Relaxed structures: TaSnS2Se2

In TaSnS2Se2, one Se atom in 8 (next to 2 Sn and 1 Ta) was replaced by P, Cl or Sb. All runs used one cell of 24 atoms, in which the atoms and the lattice relaxed.

TaSnS2Se2 (Pm), relaxed in r2SCAN+D3(BJ) (VASP):
{"group": "Pm", "cell": {"a": 5.96, "b": 3.625, "c": 6.63, "beta": 91.12}, "sites": [["S", "1a", 0.2406, 0, 0.3417], ["S", "1b", 0.2401, 0.5, 0.8157], ["Se", "1a", 0.7538, 0, 0.6437], ["Se", "1b", 0.7449, 0.5, 0.1966], ["Sn", "1a", 0.9818, 0, 0.9959], ["Ta", "1b", 0.0388, 0.5, 0.5064]]}

TaSnS2Se2 (Pm), relaxed in rev-vdW-DF2 (VASP):
{"group": "Pm", "cell": {"a": 5.917, "b": 3.626, "c": 6.699, "beta": 91.33}, "sites": [["S", "1a", 0.2456, 0, 0.3442], ["S", "1b", 0.2467, 0.5, 0.8129], ["Se", "1a", 0.7495, 0, 0.6397], ["Se", "1b", 0.7386, 0.5, 0.2019], ["Sn", "1a", 0.9774, 0, 0.9946], ["Ta", "1b", 0.0422, 0.5, 0.5068]]}

P substituting for Se (next to 2 Sn and 1 Ta) in TaSnS2Se2 (Pm), 1 in 8, relaxed in r2SCAN+D3(BJ) (VASP):
24
Lattice="-5.9494 0 -6.5548 6.0149 0 -6.6246 5.9821 -7.204 -0.0349" pbc="T T T"
Se 4.483 -5.403 -11.916
S 7.459 -7.19 -11.026
S 1.598 -3.539 -10.9
Ta 6.25 -5.403 -9.859
Ta 0.294 -1.767 -9.838
Se 4.547 -7.191 -8.938
Se 4.547 -3.615 -8.938
S 7.483 -5.403 -7.872
S 1.393 -5.403 -7.792
S 1.433 -1.763 -7.765
Sn 11.838 -7.192 -6.726
Sn -0.126 -3.614 -6.656
Sn 5.869 -7.143 -6.596
Sn 5.869 -3.663 -6.596
Se -1.494 -1.8 -5.27
Se 4.488 -1.802 -5.305
P 4.559 -5.403 -5.243
S 1.444 -3.616 -4.402
S 1.565 -0.063 -4.31
Ta 6.287 -5.403 -3.448
Ta 0.261 -1.834 -3.248
Se 4.535 -3.6 -2.428
Se -1.447 -0.002 -2.393
S 1.401 -1.839 -1.175

P substituting for Se (next to 2 Sn and 1 Ta) in TaSnS2Se2 (Pm), 1 in 8, relaxed in rev-vdW-DF2 (VASP):
24
Lattice="-5.9028 0 -6.6041 6.0025 0 -6.7059 5.9526 -7.2077 -0.0509" pbc="T T T"
Se 4.437 -5.406 -12.005
S 7.461 -7.191 -11.158
S 1.658 -3.534 -10.99
Ta 6.256 -5.406 -9.975
Ta 0.337 -1.76 -9.937
Se 4.53 -7.196 -9.051
Se 4.53 -3.616 -9.051
S 7.521 -5.406 -8.005
S 1.415 -5.406 -7.871
S 1.476 -1.771 -7.861
Sn 11.729 -7.2 -6.83
Sn 5.865 -7.141 -6.686
Sn 5.865 -3.67 -6.686
Sn -0.176 -3.612 -6.728
P 4.541 -5.406 -5.252
Se -1.51 -1.777 -5.281
Se 4.442 -1.827 -5.332
S 1.458 -3.621 -4.452
S 1.608 -0.07 -4.336
Ta 6.325 -5.406 -3.476
Ta 0.287 -1.843 -3.282
Se 4.502 -7.198 -2.517
Se 4.502 -3.613 -2.517
S 1.426 -1.833 -1.206

Cl substituting for Se (next to 2 Sn and 1 Ta) in TaSnS2Se2 (Pm), 1 in 8, relaxed in r2SCAN+D3(BJ) (VASP):
24
Lattice="-5.8386 0 -6.5851 6.0171 0 -6.755 5.9278 -7.2584 -0.085" pbc="T T T"
Se 4.537 -5.444 -12.083
S 1.549 -0.021 -11.069
S 1.535 -3.661 -11.024
Ta 6.291 -5.444 -10.076
Ta 0.287 -1.821 -9.98
Se 4.59 -7.24 -9.093
Se 4.59 -3.648 -9.093
S 7.528 -5.444 -8.075
S 1.563 -1.879 -7.966
S 1.534 -5.444 -7.932
Sn 6.08 -3.556 -6.845
Sn 0.152 -0.073 -6.76
Sn 5.872 -0.009 -6.754
Sn -0.056 -3.62 -6.669
Cl 4.572 -5.444 -5.365
Se 4.47 -1.873 -5.437
Se -1.458 -1.756 -5.352
S 7.374 -7.227 -4.439
S 1.46 -3.608 -4.399
Ta 6.16 -5.444 -3.303
Ta 0.198 -1.809 -3.31
Se 4.45 -3.63 -2.433
Se -1.477 0.001 -2.348
S 1.473 -1.75 -1.296

Cl substituting for Se (next to 2 Sn and 1 Ta) in TaSnS2Se2 (Pm), 1 in 8, relaxed in rev-vdW-DF2 (VASP):
24
Lattice="-5.775 0 -6.64 5.9836 0 -6.8397 5.8793 -7.2513 -0.0999" pbc="T T T"
Se 4.488 -5.438 -12.188
S 1.592 -0.026 -11.175
S 1.578 -3.66 -11.125
Ta 6.286 -5.438 -10.197
Ta 0.328 -1.822 -10.08
Se 4.548 -7.229 -9.23
Se 4.548 -3.647 -9.23
S 7.538 -5.438 -8.204
S 1.608 -1.88 -8.069
S 1.583 -5.438 -8.035
Sn 6.031 -3.556 -6.939
Sn 0.152 -0.07 -6.839
Sn 5.814 -0.011 -6.843
Sn -0.066 -3.615 -6.743
Se 4.404 -1.876 -5.474
Cl 4.514 -5.438 -5.399
Se -1.475 -1.75 -5.374
S 7.353 -7.217 -4.485
S 1.488 -3.6 -4.435
Ta 6.12 -5.438 -3.344
Ta 0.224 -1.803 -3.341
Se 4.387 -3.621 -2.489
Se -1.492 -0.005 -2.389
S 1.503 -1.745 -1.329

Sb substituting for Se (next to 2 Sn and 1 Ta) in TaSnS2Se2 (Pm), 1 in 8, relaxed in r2SCAN+D3(BJ) (VASP):
24
Lattice="-5.7937 -0.0854 -6.6865 6.203 0.0467 -7.0561 5.9184 -7.0213 -0.2076" pbc="T T T"
Se 4.655 -5.354 -12.609
S 1.68 -0.118 -11.364
S 1.827 -3.557 -11.138
Ta 6.309 -5.322 -10.511
Ta 0.439 -1.829 -10.242
Se 4.628 -7.014 -9.562
Se 4.844 -3.455 -9.415
S 7.815 -5.424 -8.686
S 1.516 -1.8 -8.051
S 1.54 -5.296 -8.01
Sn 6.652 -3.576 -7.358
Sn 6.013 -6.947 -7.209
Sn 6.066 -0.05 -7.112
Sn -0.125 -3.553 -6.833
Sb 4.377 -4.735 -5.55
Se 4.543 -2.033 -5.526
Se -1.44 -1.656 -5.53
S 7.469 -6.976 -4.732
S 1.4 -3.616 -4.649
Ta 6.362 -5.282 -3.452
Ta 0.311 -1.764 -3.465
Se 4.544 -7.031 -2.746
Se 4.533 -3.545 -2.545
S 1.676 -1.747 -1.554

Sb substituting for Se (next to 2 Sn and 1 Ta) in TaSnS2Se2 (Pm), 1 in 8, relaxed in rev-vdW-DF2 (VASP):
24
Lattice="-5.7007 -0.0336 -6.7194 6.2536 0.0489 -7.2215 5.9276 -7.0182 -0.2446" pbc="T T T"
Se 4.734 -5.388 -12.812
S 1.825 -0.059 -11.522
S 1.969 -3.515 -11.293
Ta 6.42 -5.262 -10.688
Ta 0.585 -1.743 -10.375
Se 4.73 -6.991 -9.75
Se 4.915 -3.431 -9.597
S 7.962 -5.376 -8.919
S 1.609 -1.758 -8.209
S 1.699 -5.224 -8.111
Sn 6.767 -3.532 -7.508
Sn 6.092 -6.884 -7.333
Sn 6.142 -0.067 -7.283
Sn -0.152 -3.53 -6.896
Se 4.562 -2.027 -5.667
Se -1.426 -1.575 -5.567
Sb 4.292 -4.718 -5.461
S 7.55 -6.972 -4.82
S 1.428 -3.601 -4.719
Ta 6.465 -5.275 -3.523
Ta 0.362 -1.763 -3.506
Se 4.589 -7.013 -2.833
Se 4.554 -3.578 -2.732
S 1.782 -1.733 -1.65
